Relaxed structures: Pt2GeSi

Biaxial strain was applied to Pt2GeSi in the (001) plane. Positive strain is tensile. Indices refer to the conventional cell of the ordered crystal (Pmma). On the tetragonal axes of the simpler crystal in which Si and Ge aren't told apart, (001) is of the type {001}. The atoms and the rest of the lattice relaxed, so that the only stress is the imposed one.

Pt2GeSi (Pmma), relaxed in r2SCAN (VASP):
{"group": "Pmma", "cell": {"a": 4.95, "b": 4.955, "c": 4.991}, "sites": [["Ge", "2e", 0.25, 0, 0.3306], ["Pt", "2e", 0.25, 0, 0.8243], ["Pt", "2f", 0.25, 0.5, 0.1791], ["Si", "2f", 0.25, 0.5, 0.6733]]}

Pt2GeSi (Pmma), -2% biaxial strain in the (001) plane, relaxed in r2SCAN (VASP):
{"group": "Pmma", "cell": {"a": 4.851, "b": 4.856, "c": 5.066}, "sites": [["Ge", "2e", 0.25, 0, 0.3328], ["Pt", "2e", 0.25, 0, 0.8245], ["Pt", "2f", 0.25, 0.5, 0.1793], ["Si", "2f", 0.25, 0.5, 0.6724]]}

Pt2GeSi (Pmma), -2% biaxial strain in the (001) plane, relaxed in PBEsol (VASP):
{"group": "Pmma", "cell": {"a": 4.8, "b": 4.804, "c": 5.088}, "sites": [["Ge", "2e", 0.25, 0, 0.3358], ["Pt", "2e", 0.25, 0, 0.8287], ["Pt", "2f", 0.25, 0.5, 0.176], ["Si", "2f", 0.25, 0.5, 0.6715]]}

Pt2GeSi (Pmma), -1% biaxial strain in the (001) plane, relaxed in r2SCAN (VASP):
{"group": "Pmma", "cell": {"a": 4.9, "b": 4.906, "c": 5.027}, "sites": [["Ge", "2e", 0.25, 0, 0.3317], ["Pt", "2e", 0.25, 0, 0.8244], ["Pt", "2f", 0.25, 0.5, 0.1792], ["Si", "2f", 0.25, 0.5, 0.6729]]}

Pt2GeSi (Pmma), -1% biaxial strain in the (001) plane, relaxed in PBEsol (VASP):
{"group": "Pmma", "cell": {"a": 4.849, "b": 4.853, "c": 5.047}, "sites": [["Ge", "2e", 0.25, 0, 0.3345], ["Pt", "2e", 0.25, 0, 0.8285], ["Pt", "2f", 0.25, 0.5, 0.1761], ["Si", "2f", 0.25, 0.5, 0.672]]}

Pt2GeSi (Pmma), +1% biaxial strain in the (001) plane, relaxed in r2SCAN (VASP):
{"group": "Pmma", "cell": {"a": 4.999, "b": 5.005, "c": 4.961}, "sites": [["Ge", "2e", 0.25, 0, 0.3295], ["Pt", "2e", 0.25, 0, 0.8242], ["Pt", "2f", 0.25, 0.5, 0.1786], ["Si", "2f", 0.25, 0.5, 0.6737]]}

Pt2GeSi (Pmma), +1% biaxial strain in the (001) plane, relaxed in PBEsol (VASP):
{"group": "Pmma", "cell": {"a": 4.947, "b": 4.951, "c": 4.97}, "sites": [["Ge", "2e", 0.25, 0, 0.3331], ["Pt", "2e", 0.25, 0, 0.829], ["Pt", "2f", 0.25, 0.5, 0.1752], ["Si", "2f", 0.25, 0.5, 0.6724]]}

Pt2GeSi (Pmma), +2% biaxial strain in the (001) plane, relaxed in r2SCAN (VASP):
{"group": "Pmma", "cell": {"a": 5.049, "b": 5.055, "c": 4.935}, "sites": [["Ge", "2e", 0.25, 0, 0.3288], ["Pt", "2e", 0.25, 0, 0.8244], ["Pt", "2f", 0.25, 0.5, 0.1779], ["Si", "2f", 0.25, 0.5, 0.6739]]}

Pt2GeSi (Pmma), +2% biaxial strain in the (001) plane, relaxed in PBEsol (VASP):
{"group": "Pmma", "cell": {"a": 4.996, "b": 5.0, "c": 4.94}, "sites": [["Ge", "2e", 0.25, 0, 0.3327], ["Pt", "2e", 0.25, 0, 0.8294], ["Pt", "2f", 0.25, 0.5, 0.1746], ["Si", "2f", 0.25, 0.5, 0.6725]]}

Pt2GeSi (Pmma), +2% biaxial strain in the (001) plane, other dimensions held, relaxed in r2SCAN (VASP):
{"group": "Pmma", "cell": {"a": 5.049, "b": 5.055, "c": 4.99}, "sites": [["Ge", "2e", 0.25, 0, 0.3275], ["Pt", "2e", 0.25, 0, 0.8222], ["Pt", "2f", 0.25, 0.5, 0.1804], ["Si", "2f", 0.25, 0.5, 0.6754]]}

Pt2GeSi (Pmma), +2% biaxial strain in the (001) plane, other dimensions held, relaxed in PBEsol (VASP):
{"group": "Pmma", "cell": {"a": 4.996, "b": 5.0, "c": 5.009}, "sites": [["Ge", "2e", 0.25, 0, 0.3313], ["Pt", "2e", 0.25, 0, 0.8274], ["Pt", "2f", 0.25, 0.5, 0.1768], ["Si", "2f", 0.25, 0.5, 0.6744]]}
